Relaxed structures: HfNbTi2O8

One point defect at a time was put into HfNbTi2O8: O vacancy (next to 1 Nb and 2 Ti); O vacancy (next to 2 Nb and 1 Ti); Ti vacancy (site 1 of 2). The perfect cell has 36 atoms. Its lattice was held, and the atoms relaxed.

HfNbTi2O8 (Pmmm), relaxed in r2SCAN (VASP):
{"group": "Pmmm", "cell": {"a": 3.05, "b": 6.651, "c": 6.681}, "sites": [["Hf", "1h", 0.5, 0.5, 0.5], ["Nb", "1b", 0.5, 0, 0], ["O", "2o", 0.5, 0.3028, 0], ["O", "2p", 0.5, 0.1881, 0.5], ["O", "2q", 0, 0, 0.2007], ["O", "2r", 0, 0.5, 0.2947], ["Ti", "1c", 0, 0, 0.5], ["Ti", "1e", 0, 0.5, 0]]}

HfNbTi2O8 (Pmmm), relaxed in PBEsol (Quantum ESPRESSO):
{"group": "Pmmm", "cell": {"a": 3.032, "b": 6.64, "c": 6.677}, "sites": [["Hf", "1h", 0.5, 0.5, 0.5], ["Nb", "1b", 0.5, 0, 0], ["O", "2o", 0.5, 0.3031, 0], ["O", "2p", 0.5, 0.1876, 0.5], ["O", "2q", 0, 0, 0.2011], ["O", "2r", 0, 0.5, 0.2936], ["Ti", "1c", 0, 0, 0.5], ["Ti", "1e", 0, 0.5, 0]]}

A neutral O vacancy (next to 1 Nb and 2 Ti) in HfNbTi2O8 (Pmmm), 36-atom cell, relaxed in r2SCAN (VASP):
{"group": "Pmm2", "cell": {"a": 6.681, "b": 9.149, "c": 6.651}, "sites": [["Hf", "1d", 0.5, 0.5, 0.5089], ["Hf", "2h", 0.5, 0.1669, 0.5005], ["Nb", "1b", 0, 0.5, 0.9391], ["Nb", "2g", 0, 0.1553, 0.9894], ["O", "1b", 0, 0.5, 0.3443], ["O", "1d", 0.5, 0.5, 0.1935], ["O", "1d", 0.5, 0.5, 0.8151], ["O", "2e", 0.2125, 0, 0.0214], ["O", "2e", 0.2949, 0, 0.497], ["O", "2g", 0, 0.1563, 0.6987], ["O", "2g", 0, 0.1667, 0.3019], ["O", "2h", 0.5, 0.1652, 0.8135], ["O", "2h", 0.5, 0.1734, 0.1909], ["O", "4i", 0.1961, 0.3414, 0.9894], ["O", "4i", 0.2938, 0.3329, 0.5101], ["Ti", "1a", 0, 0, 0.4885], ["Ti", "1c", 0.5, 0, 0.9933], ["Ti", "2g", 0, 0.3298, 0.4905], ["Ti", "2h", 0.5, 0.3344, 0.0072]]}

A neutral O vacancy (next to 1 Nb and 2 Ti) in HfNbTi2O8 (Pmmm), 36-atom cell, relaxed in PBEsol (Quantum ESPRESSO):
{"group": "Pmm2", "cell": {"a": 6.677, "b": 9.096, "c": 6.64}, "sites": [["Hf", "1d", 0.5, 0.5, 0.5113], ["Hf", "2h", 0.5, 0.1668, 0.5008], ["Nb", "1b", 0, 0.5, 0.9389], ["Nb", "2g", 0, 0.1583, 0.9884], ["O", "1b", 0, 0.5, 0.3451], ["O", "1d", 0.5, 0.5, 0.1943], ["O", "1d", 0.5, 0.5, 0.817], ["O", "2e", 0.2103, 0, 0.0171], ["O", "2e", 0.2938, 0, 0.4964], ["O", "2g", 0, 0.1553, 0.6976], ["O", "2g", 0, 0.1677, 0.3005], ["O", "2h", 0.5, 0.1658, 0.8143], ["O", "2h", 0.5, 0.1724, 0.1906], ["O", "4i", 0.1965, 0.3415, 0.9909], ["O", "4i", 0.2925, 0.3328, 0.5108], ["Ti", "1a", 0, 0, 0.4869], ["Ti", "1c", 0.5, 0, 0.9918], ["Ti", "2g", 0, 0.3291, 0.4902], ["Ti", "2h", 0.5, 0.3343, 0.0094]]}

A neutral O vacancy (next to 2 Nb and 1 Ti) in HfNbTi2O8 (Pmmm), 36-atom cell, relaxed in r2SCAN (VASP):
{"group": "Pmm2", "cell": {"a": 6.651, "b": 9.149, "c": 6.681}, "sites": [["Hf", "1d", 0.5, 0.5, 0.4964], ["Hf", "2h", 0.5, 0.1671, 0.4939], ["Nb", "1b", 0, 0.5, 0.0282], ["Nb", "2g", 0, 0.1469, 0.9792], ["O", "1a", 0, 0, 0.2033], ["O", "1c", 0.5, 0, 0.2888], ["O", "1c", 0.5, 0, 0.7039], ["O", "2f", 0.1884, 0.5, 0.5029], ["O", "2f", 0.3041, 0.5, 0.9986], ["O", "2g", 0, 0.3373, 0.2043], ["O", "2g", 0, 0.3376, 0.7997], ["O", "2h", 0.5, 0.3328, 0.2929], ["O", "2h", 0.5, 0.3329, 0.7014], ["O", "4i", 0.1882, 0.1645, 0.5088], ["O", "4i", 0.3005, 0.1738, 0.9976], ["Ti", "1a", 0, 0, 0.4967], ["Ti", "1c", 0.5, 0, 0.9904], ["Ti", "2g", 0, 0.3344, 0.5169], ["Ti", "2h", 0.5, 0.3309, 0.9938]]}

A neutral O vacancy (next to 2 Nb and 1 Ti) in HfNbTi2O8 (Pmmm), 36-atom cell, relaxed in PBEsol (Quantum ESPRESSO):
{"group": "Pmm2", "cell": {"a": 6.64, "b": 9.096, "c": 6.677}, "sites": [["Hf", "1d", 0.5, 0.5, 0.4963], ["Hf", "2h", 0.5, 0.1671, 0.4947], ["Nb", "1b", 0, 0.5, 0.0244], ["Nb", "2g", 0, 0.1521, 0.9799], ["O", "1a", 0, 0, 0.201], ["O", "1c", 0.5, 0, 0.2884], ["O", "1c", 0.5, 0, 0.7063], ["O", "2f", 0.1877, 0.5, 0.5014], ["O", "2f", 0.3029, 0.5, 0.0006], ["O", "2g", 0, 0.3328, 0.205], ["O", "2g", 0, 0.3383, 0.8004], ["O", "2h", 0.5, 0.3325, 0.293], ["O", "2h", 0.5, 0.3332, 0.703], ["O", "4i", 0.1876, 0.1635, 0.511], ["O", "4i", 0.3002, 0.1747, 0.9993], ["Ti", "1a", 0, 0, 0.4864], ["Ti", "1c", 0.5, 0, 0.9902], ["Ti", "2g", 0, 0.3345, 0.5113], ["Ti", "2h", 0.5, 0.3306, 0.9941]]}
